Relaxed structures: Ag2SO4

In Ag2SO4, every S atom was replaced by Se or Te. Each began in the structure of Ag2SO4, and the atoms and the lattice relaxed within its symmetry.

Ag2SO4 (Fddd), relaxed in PBEsol (our DFT code):
{"group": "Fddd", "origin": 2, "cell": {"a": 5.468, "b": 11.362, "c": 12.219}, "sites": [["Ag", "16f", 0.125, 0.3287, 0.125], ["O", "32h", 0.03, 0.2976, 0.9458], ["S", "8b", 0.125, 0.125, 0.625]]}

Ag2SeO4 (Fddd), relaxed in PBEsol (our DFT code):
{"group": "Fddd", "origin": 2, "cell": {"a": 5.719, "b": 11.35, "c": 12.532}, "sites": [["Ag", "16f", 0.125, 0.3295, 0.125], ["O", "32h", 0.0377, 0.2866, 0.9517], ["Se", "8b", 0.125, 0.125, 0.625]]}

Ag2TeO4 (Fddd), relaxed in PBEsol (our DFT code):
{"group": "Fddd", "origin": 2, "cell": {"a": 6.244, "b": 10.892, "c": 12.686}, "sites": [["Ag", "16f", 0.125, 0.3068, 0.125], ["O", "32h", 0.038, 0.2699, 0.9575], ["Te", "8b", 0.125, 0.125, 0.625]]}

Ag2TeO4 (Fddd), relaxed in r2SCAN (VASP) (doubtful: it relaxed to a cell whose proportions differ from the given one's by over 8%):
{"group": "Fddd", "origin": 2, "cell": {"a": 6.516, "b": 10.203, "c": 12.955}, "sites": [["Ag", "16f", 0.125, 0.2786, 0.125], ["O", "32h", 0.0338, 0.2651, 0.954], ["Te", "8b", 0.125, 0.125, 0.625]]}

Ag2SeO4 (Fddd), held on the lattice of Ag2SO4, relaxed in PBEsol (our DFT code):
{"group": "Fddd", "origin": 2, "cell": {"a": 5.468, "b": 11.363, "c": 12.219}, "sites": [["Ag", "16f", 0.125, 0.3353, 0.125], ["O", "32h", 0.0426, 0.286, 0.9528], ["Se", "8b", 0.125, 0.125, 0.625]]}

Ag2SeO4 (Fddd), held on the lattice of Ag2SO4, relaxed in r2SCAN (VASP):
{"group": "Fddd", "origin": 2, "cell": {"a": 5.56, "b": 10.975, "c": 12.516}, "sites": [["Ag", "16f", 0.125, 0.3283, 0.125], ["O", "32h", 0.0396, 0.2842, 0.9513], ["Se", "8b", 0.125, 0.125, 0.625]]}
